Relaxed structures: InGa2BP4

The Ga and In atoms of InGa2BP4 were arranged in different patterns on the sites that they share. All patterns used one cell of 16 atoms with 6 of these sites, and the atoms and the lattice relaxed.

InGa2BP4 (P3m1), P3m1 order with 20% unlike pairs, relaxed in PBE (VASP):
{"group": "P3m1", "cell": {"a": 3.789, "c": 12.737}, "sites": [["B", "1a", 0, 0, 0.9853], ["Ga", "1a", 0, 0, 0.5083], ["Ga", "1b", "1/3", "2/3", 0.7608], ["In", "1b", "1/3", "2/3", 0.2345], ["P", "1a", 0, 0, 0.3236], ["P", "1a", 0, 0, 0.8291], ["P", "1b", "1/3", "2/3", 0.0336], ["P", "1b", "1/3", "2/3", 0.5749]]}

InGa2BP4 (P3m1), P3m1 order with 40% unlike pairs, relaxed in PBE (VASP):
{"group": "P3m1", "cell": {"a": 3.788, "c": 12.734}, "sites": [["B", "1c", "2/3", "1/3", 0.9936], ["Ga", "1a", 0, 0, 0.2295], ["Ga", "1a", 0, 0, 0.7694], ["In", "1c", "2/3", "1/3", 0.4962], ["P", "1a", 0, 0, 0.0422], ["P", "1a", 0, 0, 0.5851], ["P", "1c", "2/3", "1/3", 0.2965], ["P", "1c", "2/3", "1/3", 0.8375]]}

InGa2BP4 (P3m1), P3m1 order with 30% unlike pairs, relaxed in PBE (VASP):
{"group": "P3m1", "cell": {"a": 3.79, "c": 25.474}, "sites": [["B", "1a", 0, 0, 0.4948], ["B", "1a", 0, 0, 0.9946], ["Ga", "1a", 0, 0, 0.2563], ["Ga", "1b", "1/3", "2/3", 0.3826], ["Ga", "1b", "1/3", "2/3", 0.6127], ["Ga", "1b", "1/3", "2/3", 0.8825], ["In", "1a", 0, 0, 0.746], ["In", "1b", "1/3", "2/3", 0.1193], ["P", "1a", 0, 0, 0.1639], ["P", "1a", 0, 0, 0.4167], ["P", "1a", 0, 0, 0.6462], ["P", "1a", 0, 0, 0.9166], ["P", "1b", "1/3", "2/3", 0.0188], ["P", "1b", "1/3", "2/3", 0.2895], ["P", "1b", "1/3", "2/3", 0.5191], ["P", "1b", "1/3", "2/3", 0.7904]]}

InGa2BP4 (P3m1), P3m1 order with 10% unlike pairs, relaxed in PBE (VASP):
{"group": "P3m1", "cell": {"a": 3.789, "c": 25.478}, "sites": [["B", "1a", 0, 0, 0.0032], ["B", "1a", 0, 0, 0.4862], ["Ga", "1a", 0, 0, 0.2477], ["Ga", "1b", "1/3", "2/3", 0.1211], ["Ga", "1b", "1/3", "2/3", 0.374], ["Ga", "1b", "1/3", "2/3", 0.8912], ["In", "1a", 0, 0, 0.7545], ["In", "1b", "1/3", "2/3", 0.6108], ["P", "1a", 0, 0, 0.1546], ["P", "1a", 0, 0, 0.4082], ["P", "1a", 0, 0, 0.6555], ["P", "1a", 0, 0, 0.9251], ["P", "1b", "1/3", "2/3", 0.0275], ["P", "1b", "1/3", "2/3", 0.2811], ["P", "1b", "1/3", "2/3", 0.5103], ["P", "1b", "1/3", "2/3", 0.799]]}
